Relaxed structures: Hf2ZrS6

In a sheet of Hf2ZrS6, one S atom in 18 (next to 3 Hf) was replaced by P or Sb. All runs used one cell of 27 atoms, in which the atoms and the in-plane lattice relaxed.

P substituting for S (next to 3 Hf) in a sheet of Hf2ZrS6, 1 in 18, relaxed in PBEsol (GPAW):
27
Lattice="8.1556 7.0658 0 -10.1963 3.5319 0 0 0 15.9232" pbc="T T F"
P -5.435 6.281 6.433
S -1.378 1.566 6.504
S -4.763 2.748 6.509
S -8.136 3.921 6.503
S 1.377 3.936 6.503
S -2.056 5.11 6.504
S 4.074 6.278 6.509
S 0.693 7.46 6.512
S -2.732 8.622 6.504
Hf -6.792 2.357 7.963
Zr -0.68 3.534 7.958
Hf -4.104 4.733 7.963
Hf -7.442 5.894 7.956
Hf 2.044 5.887 7.963
Zr -1.362 7.065 7.969
Hf -4.774 8.211 7.963
Hf 4.751 8.242 7.964
Zr -2.041 10.597 7.958
S 0.694 1.965 9.415
S -2.732 3.136 9.418
S -6.128 4.299 9.433
S 3.382 4.332 9.433
S 0.014 5.491 9.424
S -3.394 6.674 9.438
S 6.103 6.672 9.418
S 2.72 7.851 9.421
S -0.668 9.037 9.424

Sb substituting for S (next to 3 Hf) in a sheet of Hf2ZrS6, 1 in 18, relaxed in PBEsol (GPAW):
27
Lattice="8.1742 7.0841 0 -10.2204 3.542 0 0 0 15.9232" pbc="T T F"
Sb -5.446 6.298 6.008
S -1.387 1.57 6.486
S -4.787 2.778 6.532
S -8.124 3.942 6.518
S 1.412 3.949 6.518
S -2.091 5.147 6.524
S 4.079 6.269 6.532
S 0.694 7.48 6.53
S -2.759 8.612 6.524
Zr -0.678 3.55 7.918
Hf 4.754 8.262 7.942
Zr -2.039 10.62 7.918
Hf 2.041 5.911 7.982
Zr -1.351 7.086 7.986
Hf 1.362 9.438 7.982
Hf 2.703 2.357 8.055
Hf -4.073 4.698 8.067
Hf 5.455 4.751 8.067
S 0.655 1.963 9.404
S -2.709 3.117 9.415
S 0.009 5.491 9.426
S 6.135 6.727 9.415
S 2.734 7.873 9.428
S -0.681 9.073 9.426
S -6.141 4.321 9.452
S 3.395 4.333 9.452
S -3.416 6.689 9.457
